Relaxed structures: Ge3Si2C3

One point defect at a time was put into Ge3Si2C3: Ge-on-C antisite (site 2 of 2); C-on-Ge antisite (next to 2 Ge and 2 Si). The perfect cell has 40 atoms. Its lattice was held, and the atoms relaxed.

A neutral Ge-on-C antisite (site 2 of 2) in Ge3Si2C3 (Fmm2), 40-atom cell, relaxed in HSE06:
{"group": "C2", "cell": {"a": 14.994, "b": 9.4, "c": 10.59, "beta": 134.53}, "sites": [["C", "2a", 0, 0.4085, 0], ["C", "2b", 0, 0.6437, 0.5], ["C", "4c", 0.0977, 0.1451, 0.287], ["C", "4c", 0.1031, 0.6416, 0.3046], ["C", "4c", 0.1039, 0.9002, 0.8124], ["C", "4c", 0.1934, 0.6419, 0.0957], ["C", "4c", 0.2023, 0.1454, 0.0989], ["C", "4c", 0.2068, 0.4161, 0.6032], ["Ge", "2a", 0, 0.9043, 0], ["Ge", "2b", 0, 0.1447, 0.5], ["Ge", "4c", 0.0472, 0.2665, 0.9145], ["Ge", "4c", 0.0524, 0.7576, 0.8876], ["Ge", "4c", 0.0991, 0.4083, 0.7984], ["Ge", "4c", 0.1422, 0.7648, 0.7115], ["Ge", "4c", 0.1795, 0.2794, 0.7134], ["Ge", "4c", 0.1986, 0.903, 0.5977], ["Ge", "4c", 0.2408, 0.2619, 0.5066], ["Si", "4c", 0.0331, 0.0205, 0.3489], ["Si", "4c", 0.0709, 0.5362, 0.4286], ["Si", "4c", 0.1322, 0.5337, 0.1787], ["Si", "4c", 0.1668, 0.0404, 0.2179], ["Si", "4c", 0.2337, 0.0367, 0.9752]]}

A neutral Ge-on-C antisite (site 2 of 2) in Ge3Si2C3 (Fmm2), 40-atom cell, relaxed in PBEsol:
{"group": "C2", "cell": {"a": 15.0, "b": 9.39, "c": 10.593, "beta": 134.5}, "sites": [["C", "2a", 0, 0.4088, 0], ["C", "2b", 0, 0.6436, 0.5], ["C", "4c", 0.0975, 0.1453, 0.2864], ["C", "4c", 0.1032, 0.6413, 0.3048], ["C", "4c", 0.1043, 0.9003, 0.813], ["C", "4c", 0.1934, 0.6413, 0.0958], ["C", "4c", 0.2025, 0.1454, 0.0988], ["C", "4c", 0.2069, 0.4167, 0.6031], ["Ge", "2a", 0, 0.9045, 0], ["Ge", "2b", 0, 0.1438, 0.5], ["Ge", "4c", 0.0474, 0.2667, 0.915], ["Ge", "4c", 0.0525, 0.757, 0.8876], ["Ge", "4c", 0.0989, 0.4085, 0.7978], ["Ge", "4c", 0.142, 0.7646, 0.7116], ["Ge", "4c", 0.1797, 0.279, 0.7131], ["Ge", "4c", 0.1982, 0.9032, 0.5974], ["Ge", "4c", 0.2405, 0.2617, 0.5066], ["Si", "4c", 0.0328, 0.0205, 0.3477], ["Si", "4c", 0.0713, 0.5367, 0.4291], ["Si", "4c", 0.132, 0.5337, 0.1788], ["Si", "4c", 0.167, 0.0409, 0.2178], ["Si", "4c", 0.2336, 0.0368, 0.9749]]}

A neutral Ge-on-C antisite (site 2 of 2) in Ge3Si2C3 (Fmm2), 40-atom cell, relaxed in r2SCAN:
{"group": "C2", "cell": {"a": 15.015, "b": 9.43, "c": 10.604, "beta": 134.51}, "sites": [["C", "2a", 0, 0.4088, 0], ["C", "2b", 0, 0.6435, 0.5], ["C", "4c", 0.0978, 0.1445, 0.2873], ["C", "4c", 0.1028, 0.6414, 0.3042], ["C", "4c", 0.1037, 0.9008, 0.8119], ["C", "4c", 0.1937, 0.642, 0.096], ["C", "4c", 0.2021, 0.1452, 0.0988], ["C", "4c", 0.2065, 0.4165, 0.6032], ["Ge", "2a", 0, 0.9043, 0], ["Ge", "2b", 0, 0.1446, 0.5], ["Ge", "4c", 0.0471, 0.2667, 0.9141], ["Ge", "4c", 0.0526, 0.7583, 0.8881], ["Ge", "4c", 0.0992, 0.4082, 0.7988], ["Ge", "4c", 0.1424, 0.7651, 0.7112], ["Ge", "4c", 0.1784, 0.2794, 0.7126], ["Ge", "4c", 0.1989, 0.9028, 0.5979], ["Ge", "4c", 0.2411, 0.2623, 0.5067], ["Si", "4c", 0.0336, 0.0205, 0.3503], ["Si", "4c", 0.0704, 0.5359, 0.4278], ["Si", "4c", 0.1326, 0.5335, 0.1791], ["Si", "4c", 0.1665, 0.0399, 0.2176], ["Si", "4c", 0.2339, 0.0364, 0.9756]]}

A neutral C-on-Ge antisite (next to 2 Ge and 2 Si) in Ge3Si2C3 (Fmm2), 40-atom cell, relaxed in HSE06:
{"group": "C2", "cell": {"a": 14.994, "b": 9.4, "c": 10.59, "beta": 134.53}, "sites": [["C", "2a", 0, 0.3075, 0], ["C", "2a", 0, 0.8086, 0], ["C", "2b", 0, 0.0425, 0.5], ["C", "2b", 0, 0.5428, 0.5], ["C", "4c", 0.0953, 0.5364, 0.2915], ["C", "4c", 0.0992, 0.0497, 0.2952], ["C", "4c", 0.1023, 0.3084, 0.8077], ["C", "4c", 0.1954, 0.5372, 0.0963], ["C", "4c", 0.1956, 0.0507, 0.0986], ["C", "4c", 0.2084, 0.8076, 0.607], ["Ge", "4c", 0.0449, 0.6637, 0.9118], ["Ge", "4c", 0.0502, 0.183, 0.9007], ["Ge", "4c", 0.0962, 0.8061, 0.7945], ["Ge", "4c", 0.1453, 0.16, 0.7164], ["Ge", "4c", 0.1565, 0.6655, 0.6872], ["Ge", "4c", 0.1987, 0.3041, 0.6023], ["Ge", "4c", 0.243, 0.6607, 0.506], ["Si", "4c", 0.0295, 0.4339, 0.3729], ["Si", "4c", 0.0732, 0.9382, 0.4287], ["Si", "4c", 0.1318, 0.9367, 0.1758], ["Si", "4c", 0.1477, 0.4187, 0.198], ["Si", "4c", 0.2355, 0.4385, 0.9793]]}

A neutral C-on-Ge antisite (next to 2 Ge and 2 Si) in Ge3Si2C3 (Fmm2), 40-atom cell, relaxed in PBEsol:
{"group": "C2", "cell": {"a": 15.0, "b": 9.39, "c": 10.593, "beta": 134.5}, "sites": [["C", "2a", 0, 0.3078, 0], ["C", "2a", 0, 0.8088, 0], ["C", "2b", 0, 0.042, 0.5], ["C", "2b", 0, 0.5425, 0.5], ["C", "4c", 0.0953, 0.5361, 0.2915], ["C", "4c", 0.0991, 0.0496, 0.2952], ["C", "4c", 0.1026, 0.3086, 0.808], ["C", "4c", 0.1955, 0.5368, 0.0965], ["C", "4c", 0.1955, 0.0506, 0.0984], ["C", "4c", 0.2087, 0.8081, 0.607], ["Ge", "4c", 0.0449, 0.6636, 0.9121], ["Ge", "4c", 0.0503, 0.183, 0.9007], ["Ge", "4c", 0.0961, 0.8063, 0.7941], ["Ge", "4c", 0.1452, 0.1595, 0.7167], ["Ge", "4c", 0.1566, 0.6654, 0.6869], ["Ge", "4c", 0.1985, 0.3043, 0.6023], ["Ge", "4c", 0.2429, 0.6605, 0.5059], ["Si", "4c", 0.0291, 0.4341, 0.3725], ["Si", "4c", 0.0737, 0.9385, 0.4292], ["Si", "4c", 0.1316, 0.9369, 0.1755], ["Si", "4c", 0.1476, 0.4188, 0.1979], ["Si", "4c", 0.2356, 0.4388, 0.9791]]}

A neutral C-on-Ge antisite (next to 2 Ge and 2 Si) in Ge3Si2C3 (Fmm2), 40-atom cell, relaxed in r2SCAN:
{"group": "C2", "cell": {"a": 15.015, "b": 9.43, "c": 10.604, "beta": 134.51}, "sites": [["C", "2a", 0, 0.3078, 0], ["C", "2a", 0, 0.809, 0], ["C", "2b", 0, 0.0422, 0.5], ["C", "2b", 0, 0.5425, 0.5], ["C", "4c", 0.0953, 0.5363, 0.2916], ["C", "4c", 0.0994, 0.0493, 0.2954], ["C", "4c", 0.1022, 0.3088, 0.8075], ["C", "4c", 0.1953, 0.5371, 0.0962], ["C", "4c", 0.1957, 0.0504, 0.0987], ["C", "4c", 0.2084, 0.808, 0.6071], ["Ge", "4c", 0.0449, 0.664, 0.9115], ["Ge", "4c", 0.0503, 0.1829, 0.9008], ["Ge", "4c", 0.0963, 0.806, 0.7947], ["Ge", "4c", 0.1454, 0.1605, 0.716], ["Ge", "4c", 0.1564, 0.6659, 0.6875], ["Ge", "4c", 0.1989, 0.3041, 0.6023], ["Ge", "4c", 0.2433, 0.6612, 0.5062], ["Si", "4c", 0.0299, 0.4336, 0.3734], ["Si", "4c", 0.0727, 0.9377, 0.4281], ["Si", "4c", 0.1321, 0.9365, 0.1761], ["Si", "4c", 0.1476, 0.4189, 0.198], ["Si", "4c", 0.2357, 0.4382, 0.9798]]}
